Computed properties of ZrAg2In (Fm-3m)

The starting structure is a calculated one from the Alexandria database (agm002194302).

Method
r2SCAN: meta-GGA DFT (our DFT code), gave the structure
HSE06: hybrid DFT (our DFT code), at the r2SCAN geometry
PBEsol: plane-wave DFT (our DFT code), relaxed for itself
PET-OMAD-S: machine-learned potential, relaxed for itself

Computing times, on virtual CPUs of a shared AMD EPYC server
Method | k-points | One run
r2SCAN (our DFT code) | 9×9×9 | 20 s on 1 CPU
r2SCAN (VASP) | 9×9×9 | not given
PBEsol (our DFT code) | 9×9×9 | 14 s on 1 CPU
r2SCAN+SOC (our DFT code) | 9×9×9 | 27 s on 1 CPU
HSE06 (our DFT code) | 9×9×9 | 23 s on 6 CPUs
HISS (our DFT code) | 9×9×9 | 26 s on 6 CPUs
PET-OMAD-S | n/a | under 1 s on 1 CPU
One run is the wall time to compute the 4-atom cell from scratch, at fixed geometry with those k-points, plus any analysis of its bands, orbitals and charges, which differs between methods.

The Fermi velocity is from interpolated bands, which at times puts it 10 to 20% too low. HSE06 tends to make a metal's bands too wide and its moments too large, so a GGA is often nearer to measurement. The density of states is a broadened average over interpolated bands, and can be 20% or more from the value at the Fermi level itself.

Structure
The crystal is cubic (Fm-3m). Its primitive cell in extended XYZ format, in Å:
4
Lattice="0 3.3793 3.3793 3.3793 0 3.3793 3.3793 3.3793 0" pbc="T T T"
Zr 0 0 0
Ag 1.69 1.69 1.69
Ag 5.069 5.069 5.069
In 3.379 3.379 3.379

Stability
At 0 K, PBEsol finds no imaginary vibration at the zone centre.

Properties
Property | r2SCAN | HSE06 | PBEsol | PET-OMAD-S
Formation energy (eV/atom) | −0.159 | n/a | −0.188 | −0.179
Volume per atom (Å³) | 19.29 | n/a | 18.79 | 18.76
Bulk modulus (GPa) | n/a | n/a | 120 | 108
Density of states at E_F (states/eV per atom) | 0.36 | 0.31 | 0.37 | n/a
Shear modulus (GPa) | n/a | n/a | 31 | 27
Highest phonon at Γ (cm⁻¹) | n/a | n/a | 160 | 162
Mean Fermi velocity (10⁵ m/s) | 6.7 | 7.9 | 6.4 | n/a

It has no band gap in r2SCAN. It has none in HSE06 or HISS either.